Computed properties of TaW2Mo2 (Fmm2)

The starting structure is that of Mo (Im-3m), with 2/5 of the Mo replaced by W and 1/5 of the Mo replaced by Ta in one ordered arrangement.

Structure relaxed by PBE in the program VASP. Relaxed separately: the machine-learned potential PET-OMAD-S.

Computing times, on virtual CPUs of a shared server
Method | k-points | One run
PBE (VASP) | 13×13×13 | 4.1 min on 2 CPUs
PET-OMAD-S | n/a | under 1 s on 1 CPU
One run is the wall time to compute the 5-atom cell from scratch, at fixed geometry with those k-points, plus any analysis of its bands, orbitals and charges, which differs between methods.

The density of states is a broadened average over interpolated bands, and can be 20% or more from the value at the Fermi level itself.

The crystal is orthorhombic (Fmm2). Its primitive cell in extended XYZ format, in Å:
5
Lattice="1.5974 2.2703 0 -1.5974 2.2703 0 1.5974 0 11.2818" pbc="T T T"
Mo 1.597 2.27 4.517
Mo 0 2.27 2.315
Ta 1.597 2.27 0.015
W 1.597 2.27 8.974
W 0 2.27 6.742

Formation energy (eV/atom): PBE gives −0.050, PET-OMAD-S gives −0.033
Volume per atom (Å³): PBE gives 16.37, PET-OMAD-S gives 15.89
Bulk modulus (GPa): PET-OMAD-S gives 256
Density of states at E_F (states/eV per atom): PBE gives 0.46

It has no band gap in PBE, and the states at the Fermi level are mainly Mo d and W d.

At 0 K, PET-OMAD-S finds no imaginary vibration in a supercell of 80 atoms.